Trigonal Cd2BiCl from first principles

Cd2BiCl was derived from Cd2AsBr (R3m; itself made from CdSe by substitution) by replacing Br by Cl, then replacing As by Bi.

How was it computed?
Our DFT code relaxed the cell in PBE+D3(BJ), with our DFT code's soft PAW datasets, plane waves to 420 eV, Gaussian smearing of 0.1 eV. A copy was also relaxed with LDA (GPAW).

Computing times, on virtual CPUs of a shared Intel Xeon (Granite Rapids) server
Method | k-points | One run
PBE+D3(BJ) (our DFT code) | 9×9×9 | not given
LDA (GPAW) | 9×9×9 | 2.8 min on 4 CPUs
r2SCAN+D3(BJ) (GPAW) | 9×9×9 | 5.1 min on 8 CPUs
HSE06 (VASP) | 5×5×5 | not given
One run is the wall time to compute the 4-atom cell from scratch, at fixed geometry with those k-points, plus any analysis of its bands, orbitals and charges, which differs between methods.

A machine-learned potential finds that this structure, once disturbed, distorts and gains at least 129 meV per atom. The density of states is a broadened average over interpolated bands, and can be 20% or more from the value at the Fermi level itself. The Fermi velocity is from interpolated bands, which at times puts it 10 to 20% too low.

Where are the atoms?
The crystal is trigonal (R3m). Its primitive cell in POSCAR format:
Cd2BiCl
1.0
-4.8655 0 0
2.4328 -4.2137 0
2.4328 1.4046 6.68
Bi Cl Cd
1 1 2
Direct
0.2816 0.6408 0.9224
0.2525 0.1262 0.3787
0.9646 0.9823 0.9469
0.0013 0.5007 0.502

What is known of its stability?
At 0 K, PBE+D3(BJ) finds almost no stiffness against one strain.

What does the calculation predict?
Property | Method and value
Formation energy (eV/atom) | PBE+D3(BJ) gives −0.191, LDA gives −0.201
Volume per atom (Å³) | PBE+D3(BJ) gives 34.24, LDA gives 31.99
Density of states at E_F (states/eV per atom) | PBE+D3(BJ) gives 0.20, LDA gives 0.21
Highest phonon at Γ (cm⁻¹) | PBE+D3(BJ) gives 154
Mean Fermi velocity (10⁵ m/s) | PBE+D3(BJ) gives 3.8, LDA gives 4.6

It has no band gap in PBE+D3(BJ).